Relaxed structures: Hf4Pd2AgAu5

The Ag and Au atoms of Hf4Pd2AgAu5 were arranged in different patterns on the sites that they share. All patterns used one cell of 12 atoms with 6 of these sites, and the atoms and the lattice relaxed.

Hf4Pd2AgAu5 (I4mm), I4mm order with 40% unlike pairs, relaxed in r2SCAN (VASP):
{"group": "I4mm", "cell": {"a": 4.967, "c": 17.369}, "sites": [["Ag", "2a", 0, 0, 0.3326], ["Au", "2a", 0, 0, 0.8284], ["Au", "4b", 0, 0.5, 0.0816], ["Au", "4b", 0, 0.5, 0.4145], ["Hf", "2a", 0, 0, 0.5017], ["Hf", "2a", 0, 0, 0.9987], ["Hf", "4b", 0, 0.5, 0.2435], ["Pd", "2a", 0, 0, 0.1685], ["Pd", "2a", 0, 0, 0.665]]}

Hf4Pd2AgAu5 (I4mm), I4mm order with 40% unlike pairs, relaxed in PBEsol (VASP):
{"group": "I4mm", "cell": {"a": 4.932, "c": 17.237}, "sites": [["Ag", "2a", 0, 0, 0.3325], ["Au", "2a", 0, 0, 0.8288], ["Au", "4b", 0, 0.5, 0.0819], ["Au", "4b", 0, 0.5, 0.4143], ["Hf", "2a", 0, 0, 0.5013], ["Hf", "2a", 0, 0, 0.9988], ["Hf", "4b", 0, 0.5, 0.2438], ["Pd", "2a", 0, 0, 0.1679], ["Pd", "2a", 0, 0, 0.6649]]}

Hf4Pd2AgAu5 (I4mm), I4mm order with 50% unlike pairs, relaxed in r2SCAN (VASP):
{"group": "I4mm", "cell": {"a": 4.969, "c": 17.349}, "sites": [["Ag", "2a", 0, 0, 0.4135], ["Au", "2a", 0, 0, 0.084], ["Au", "2a", 0, 0, 0.5811], ["Au", "2a", 0, 0, 0.9178], ["Au", "4b", 0, 0.5, 0.3315], ["Hf", "2a", 0, 0, 0.2448], ["Hf", "2a", 0, 0, 0.7472], ["Hf", "4b", 0, 0.5, 0.0028], ["Pd", "4b", 0, 0.5, 0.1675]]}

Hf4Pd2AgAu5 (I4mm), I4mm order with 50% unlike pairs, relaxed in PBEsol (VASP):
{"group": "I4mm", "cell": {"a": 4.934, "c": 17.219}, "sites": [["Ag", "2a", 0, 0, 0.4137], ["Au", "2a", 0, 0, 0.0841], ["Au", "2a", 0, 0, 0.5816], ["Au", "2a", 0, 0, 0.9173], ["Au", "4b", 0, 0.5, 0.3318], ["Hf", "2a", 0, 0, 0.2451], ["Hf", "2a", 0, 0, 0.7472], ["Hf", "4b", 0, 0.5, 0.0026], ["Pd", "4b", 0, 0.5, 0.1673]]}

Hf4Pd2AgAu5 (I4mm), I4mm order with 10% unlike pairs, relaxed in r2SCAN (VASP):
{"group": "I4mm", "cell": {"a": 4.967, "c": 17.358}, "sites": [["Ag", "2a", 0, 0, 0.0864], ["Au", "2a", 0, 0, 0.416], ["Au", "2a", 0, 0, 0.5823], ["Au", "2a", 0, 0, 0.9194], ["Au", "4b", 0, 0.5, 0.3306], ["Hf", "2a", 0, 0, 0.2481], ["Hf", "2a", 0, 0, 0.7449], ["Hf", "4b", 0, 0.5, 0.0002], ["Pd", "4b", 0, 0.5, 0.1668]]}

Hf4Pd2AgAu5 (I4mm), I4mm order with 10% unlike pairs, relaxed in PBEsol (VASP):
{"group": "I4mm", "cell": {"a": 4.932, "c": 17.229}, "sites": [["Ag", "2a", 0, 0, 0.0862], ["Au", "2a", 0, 0, 0.4159], ["Au", "2a", 0, 0, 0.5827], ["Au", "2a", 0, 0, 0.9187], ["Au", "4b", 0, 0.5, 0.3309], ["Hf", "2a", 0, 0, 0.2478], ["Hf", "2a", 0, 0, 0.7452], ["Hf", "4b", 0, 0.5, 0.0004], ["Pd", "4b", 0, 0.5, 0.1666]]}
